Relaxed structures: TiGeSi

One point defect at a time was put into TiGeSi: Ge vacancy; H interstitial. The perfect cell has 36 atoms. Its lattice was held, and the atoms relaxed.

A neutral Ge vacancy in TiGeSi (Fdd2), 36-atom cell, relaxed in PBEsol:
35
Lattice="0 0 -8.3565 -7.3141 0 4.1782 0 8.6155 0" pbc="T T T"
Ge -1.237 2.186 -6.999
Ti -2.447 0.008 -6.28
Si -1.355 6.434 -5.672
Si -3.657 2.154 -5.574
Ge -2.473 4.325 -4.91
Ge -4.841 8.598 -4.91
Ge -0.027 8.599 -4.89
Ti -6.083 2.144 -4.177
Ti -1.231 2.164 -4.177
Ti -3.657 6.462 -4.108
Si -7.309 0.009 -3.469
Si -2.436 0.001 -3.473
Si -4.878 4.306 -3.473
Si -0.005 4.299 -3.469
Ge -3.657 2.154 -2.796
Ge -6.091 6.462 -2.793
Ge -1.223 6.461 -2.793
Ti -7.304 4.314 -2.059
Ti -2.443 4.315 -2.075
Ti -4.871 8.608 -2.075
Ti -0.01 8.609 -2.059
Si -6.106 2.142 -1.391
Si -1.209 2.165 -1.391
Si -3.657 6.462 -1.229
Ge -4.863 4.327 -0.674
Ge -2.451 8.596 -0.674
Ti -3.657 2.154 0.007
Ti -6.145 6.452 -0.017
Ti -1.169 6.472 -0.017
Si -2.486 4.381 0.72
Si -4.828 8.542 0.72
Ge -6.077 2.122 1.357
Ti -4.867 4.3 2.076
Si -5.959 6.489 2.685
Ge -7.287 4.324 3.466

A neutral H interstitial in TiGeSi (Fdd2), 36-atom cell, relaxed in PBEsol:
37
Lattice="0 0 -8.3565 -7.3141 0 4.1782 0 8.6155 0" pbc="T T T"
Si -0.024 0.036 -7.685
Ge -1.244 2.187 -6.998
Ti -2.481 0.047 -6.293
Ti -0.028 4.348 -6.282
Si -1.348 6.515 -5.686
Si -3.689 2.184 -5.592
Ge -4.9 0.03 -4.91
Ge -0.042 0.008 -4.918
Ge -2.481 4.322 -4.91
H -0.192 5.428 -4.786
Ti -6.117 2.182 -4.188
Ti -1.237 2.182 -4.188
Ti -3.674 6.491 -4.194
Si -2.47 0.04 -3.507
Si -4.895 4.336 -3.504
Si -0.011 4.288 -3.351
Ge -3.681 2.186 -2.818
Ge -6.101 6.5 -2.833
Ge -1.26 6.513 -2.795
Ti -4.904 0.036 -2.103
Ti -0.025 0.03 -2.101
Ti -2.453 4.34 -2.109
Si -6.127 2.181 -1.405
Si -1.242 2.18 -1.408
Si -3.684 6.495 -1.417
Ge -2.464 0.03 -0.737
Ge -4.887 4.325 -0.742
Ge -0.022 4.339 -0.701
Ti -3.679 2.178 -0.013
Ti -6.114 6.473 -0.003
Ti -1.243 6.495 -0.01
Si -4.902 0.029 0.664
Si -2.473 4.337 0.667
Ge -3.708 6.493 1.338
Ge -6.097 2.155 1.354
Ti -4.909 4.336 2.074
Si -6.12 6.496 2.778
